Magnetic moments of GdIr2Cd2Al8 (Cmcm)

The starting structure is that of PrRu2Al10 (Cmcm), with Pr replaced by Gd, Ru replaced by Ir, and the Al on one of its sites replaced by Cd.

Method
VASP relaxed the atoms and the lattice in PBE+U, with PBE PAW potentials (Al, Cd, Gd, Ir), a 520 eV cutoff, Gaussian smearing of 0.1 eV, U = 6 eV on Gd f and 4×4×3 k-points along the computed cell's own vectors. The spins are collinear and spin–orbit coupling is left out, so no moment has an orbital part. An atom's moment is the part within a sphere round it, so the atoms' moments needn't add up to the cell's. In a test, a search of spin orders like the one below ended with antiparallel spins for three in four known antiferromagnets, and with parallel ones for seven in eight ferromagnets.

Computing times, on virtual CPUs of a shared Intel Xeon server
Method | k-points | Work | Runs | Total CPU time
PBE+U (VASP) | 4×4×3 | 1 cell of 26 atoms, relaxed | 5 | 11 h
A total includes any relaxation, mostly from another method's geometry, and further runs for band edges, spin states, other properties or references, whose cells and meshes can differ.

The PBE+U formation energy is against the pure elements, each relaxed by the same method, and has no fitted corrections. In a test on known compounds, such values lay typically 0.05 eV per atom from measured enthalpies, and over 0.18 in one case of ten. It doesn't show whether the crystal is stable against other compounds.

Structure
The crystal is orthorhombic (Cmcm). Its 26-atom cell in extended XYZ format, in Å:
26
Lattice="4.6918 -5.1857 0 4.6918 5.1857 0 0 0 9.1965" pbc="T T T"
Al 2.378 -1.384 6.897
Al 2.378 1.384 2.299
Al 7.005 1.384 2.299
Al 7.005 -1.384 6.897
Al 6.109 1.324 6.897
Al 6.109 -1.324 2.299
Al 3.275 -1.324 2.299
Al 3.275 1.324 6.897
Al 4.692 -3.419 3.701
Al 4.692 3.419 5.495
Al 4.692 -3.419 0.897
Al 4.692 3.419 8.299
Al 7.348 0 0
Al 7.348 0 4.598
Al 2.035 0 0
Al 2.035 0 4.598
Cd 4.692 -1.151 5.371
Cd 4.692 1.151 3.826
Cd 4.692 -1.151 8.424
Cd 4.692 1.151 0.772
Gd 4.692 -3.99 6.897
Gd 4.692 3.99 2.299
Ir 2.346 -2.593 0
Ir 2.346 2.593 0
Ir 2.346 -2.593 4.598
Ir 2.346 2.593 4.598

Spin moments in μB, in the same order of atoms:
PBE+U: 0.00 0.00 0.00 0.00 0.00 0.00 0.00 0.00 0.00 0.00 0.00 0.00 0.00 0.00 0.00 0.00 0.00 0.00 0.00 0.00 6.93 −6.93 0.00 0.00 0.00 0.00

Results
Property | Method and value
Net spin moment of the 26-atom cell | PBE+U gives 0.00 μB
Formation energy | PBE+U gives −0.449 eV/atom
Volume | PBE+U gives 17.21 Å³ per atom

In PBE+U the state given has antiparallel spins that cancel, and no gap or one of under 0.1 eV. Its spins started with sizes of 7 μB on Gd. The crystal was first relaxed from a start with parallel spins, and one other pattern of signs was then tried at that geometry. That lay 2 meV per atom of Gd below the first state, so it was relaxed in its turn and is the one given. The first had parallel spins, with a net moment of 14.20 μB for this cell. So small a difference leaves the true order open. The relaxation kept the symmetry of the atoms and their starting spins. Any distortions of under 0.02 Å were then averaged out.